Relaxed structures: SnPb3O4

Sheets with different numbers of (001) layers were taken from layered SnPb3O4, stacked as in the bulk. Each sheet stands free in vacuum, and its atoms and in-plane lattice relaxed.

SnPb3O4 (I4mm), relaxed in rVV10:
{"group": "I4mm", "cell": {"a": 5.693, "c": 9.999}, "sites": [["O", "8c", 0.2443, 0.2443, 0.7532], ["Pb", "2a", 0, 0, 0.3718], ["Pb", "4b", 0, 0.5, 0.1279], ["Sn", "2a", 0, 0, 0.8596]]}

A sheet of SnPb3O4 (I4mm), 1 layer, relaxed in rVV10:
8
Lattice="5.6349 0 0 0 5.6349 0 0 0 15.425" pbc="T T F"
Pb 4.226 4.226 6.441
Sn 1.409 1.409 6.581
O 0.025 0.025 7.696
O 2.792 0.025 7.696
O 0.025 2.792 7.696
O 2.792 2.792 7.696
Pb 4.226 1.409 8.939
Pb 1.409 4.226 8.939

A sheet of SnPb3O4 (I4mm), 2 layers, relaxed in rVV10:
16
Lattice="5.66 0 0 0 5.66 0 0 0 20.3704" pbc="T T F"
Pb 4.245 4.245 6.376
Sn 1.415 1.415 6.507
O 0.028 0.028 7.617
O 2.802 0.028 7.617
O 0.028 2.802 7.617
O 2.802 2.802 7.617
Pb 4.245 1.415 8.85
Pb 1.415 4.245 8.85
Pb 1.415 1.415 11.477
Sn 4.245 4.245 11.618
O 2.857 2.857 12.721
O 5.633 2.857 12.721
O 2.857 5.633 12.721
O 5.633 5.633 12.721
Pb 4.245 1.415 13.954
Pb 1.415 4.245 13.954

A sheet of SnPb3O4 (I4mm), 3 layers, relaxed in rVV10:
24
Lattice="5.6689 0 0 0 5.6689 0 0 0 25.3158" pbc="T T F"
Pb 4.252 4.252 6.313
Sn 1.417 1.417 6.443
O 0.028 0.028 7.551
O 2.806 0.028 7.551
O 0.028 2.806 7.551
O 2.806 2.806 7.551
Pb 4.252 1.417 8.782
Pb 1.417 4.252 8.782
Pb 1.417 1.417 11.408
Sn 4.252 4.252 11.541
O 2.864 2.864 12.641
O 5.639 2.864 12.641
O 2.864 5.639 12.641
O 5.639 5.639 12.641
Pb 4.252 1.417 13.869
Pb 1.417 4.252 13.869
Pb 4.252 4.252 16.49
Sn 1.417 1.417 16.631
O 0.028 0.028 17.731
O 2.807 0.028 17.731
O 0.028 2.807 17.731
O 2.807 2.807 17.731
Pb 4.252 1.417 18.962
Pb 1.417 4.252 18.962
